Relaxed structures: Hf6Zr2N

One point defect at a time was put into Hf6Zr2N: Zr vacancy; Hf vacancy. The perfect cell has 36 atoms. Its lattice was held, and the atoms relaxed.

Hf6Zr2N (Fm-3m), relaxed in PBEsol (our DFT code):
{"group": "Fm-3m", "cell": {"a": 8.904}, "sites": [["Hf", "24e", 0, 0, 0.2511], ["N", "4a", 0, 0, 0], ["Zr", "8c", 0.25, 0.25, 0.25]]}

Hf6Zr2N (Fm-3m), relaxed in MS1 (VASP):
{"group": "Fm-3m", "cell": {"a": 8.944}, "sites": [["Hf", "24e", 0, 0, 0.2508], ["N", "4a", 0, 0, 0], ["Zr", "8c", 0.25, 0.25, 0.25]]}

A neutral Zr vacancy in Hf6Zr2N (Fm-3m), 36-atom cell, relaxed in r2SCAN (our DFT code):
{"group": "P-43m", "cell": {"a": 9.009}, "sites": [["Hf", "12i", 0.0003, 0.2499, 0.7501], ["Hf", "12i", 0.2477, 0.2477, 0.5], ["N", "4e", 0.2534, 0.2534, 0.7466], ["Zr", "1a", 0, 0, 0], ["Zr", "3c", 0, 0.5, 0.5], ["Zr", "3d", 0, 0, 0.5]]}

A neutral Zr vacancy in Hf6Zr2N (Fm-3m), 36-atom cell, relaxed in PBEsol (our DFT code):
{"group": "P-43m", "cell": {"a": 8.904}, "sites": [["Hf", "12i", 0.0009, 0.2496, 0.2496], ["Hf", "12i", 0.2486, 0.2486, 0.4993], ["N", "4e", 0.2522, 0.2522, 0.7478], ["Zr", "1a", 0, 0, 0], ["Zr", "3c", 0, 0.5, 0.5], ["Zr", "3d", 0, 0, 0.5]]}

A neutral Zr vacancy in Hf6Zr2N (Fm-3m), 36-atom cell, relaxed in MS1 (VASP):
{"group": "P-43m", "cell": {"a": 8.944}, "sites": [["Hf", "12i", 0.0005, 0.2495, 0.2495], ["Hf", "12i", 0.2482, 0.2482, 0.4996], ["N", "4e", 0.2528, 0.2528, 0.7472], ["Zr", "1a", 0, 0, 0], ["Zr", "3c", 0, 0.5, 0.5], ["Zr", "3d", 0, 0, 0.5]]}

A neutral Hf vacancy in Hf6Zr2N (Fm-3m), 36-atom cell, relaxed in r2SCAN (our DFT code):
{"group": "P4mm", "cell": {"a": 9.009, "c": 9.009}, "sites": [["Hf", "1a", 0, 0, 0.2512], ["Hf", "1a", 0, 0, 0.7522], ["Hf", "1b", 0.5, 0.5, 0.2569], ["Hf", "2c", 0, 0.5, 0.2499], ["Hf", "2c", 0, 0.5, 0.7509], ["Hf", "4e", 0, 0.2491, 0.9976], ["Hf", "4e", 0, 0.2506, 0.5007], ["Hf", "4f", 0.245, 0.5, 0.4957], ["Hf", "4f", 0.2556, 0.5, 0.9962], ["N", "1a", 0, 0, 0.004], ["N", "1b", 0.5, 0.5, 0.0082], ["N", "2c", 0, 0.5, 0.5019], ["Zr", "4d", 0.2489, 0.2489, 0.7511], ["Zr", "4d", 0.2509, 0.2509, 0.2519]]}

A neutral Hf vacancy in Hf6Zr2N (Fm-3m), 36-atom cell, relaxed in PBEsol (our DFT code):
{"group": "P4mm", "cell": {"a": 8.904, "c": 8.904}, "sites": [["Hf", "1a", 0, 0, 0.2524], ["Hf", "1a", 0, 0, 0.7502], ["Hf", "1b", 0.5, 0.5, 0.2575], ["Hf", "2c", 0, 0.5, 0.2489], ["Hf", "2c", 0, 0.5, 0.7513], ["Hf", "4e", 0, 0.2495, 0.5004], ["Hf", "4e", 0, 0.2501, 0.999], ["Hf", "4f", 0.2476, 0.5, 0.4986], ["Hf", "4f", 0.2548, 0.5, 0.9952], ["N", "1a", 0, 0, 0.0022], ["N", "1b", 0.5, 0.5, 0.0061], ["N", "2c", 0, 0.5, 0.501], ["Zr", "4d", 0.249, 0.249, 0.7509], ["Zr", "4d", 0.2507, 0.2507, 0.251]]}

A neutral Hf vacancy in Hf6Zr2N (Fm-3m), 36-atom cell, relaxed in MS1 (VASP):
{"group": "P4mm", "cell": {"a": 8.944, "c": 8.944}, "sites": [["Hf", "1a", 0, 0, 0.2519], ["Hf", "1a", 0, 0, 0.7512], ["Hf", "1b", 0.5, 0.5, 0.2575], ["Hf", "2c", 0, 0.5, 0.2496], ["Hf", "2c", 0, 0.5, 0.7513], ["Hf", "4e", 0, 0.2496, 0.9982], ["Hf", "4e", 0, 0.2498, 0.5007], ["Hf", "4f", 0.246, 0.5, 0.497], ["Hf", "4f", 0.2559, 0.5, 0.9955], ["N", "1a", 0, 0, 0.003], ["N", "1b", 0.5, 0.5, 0.0069], ["N", "2c", 0, 0.5, 0.5016], ["Zr", "4d", 0.2487, 0.2487, 0.751], ["Zr", "4d", 0.2506, 0.2506, 0.2515]]}
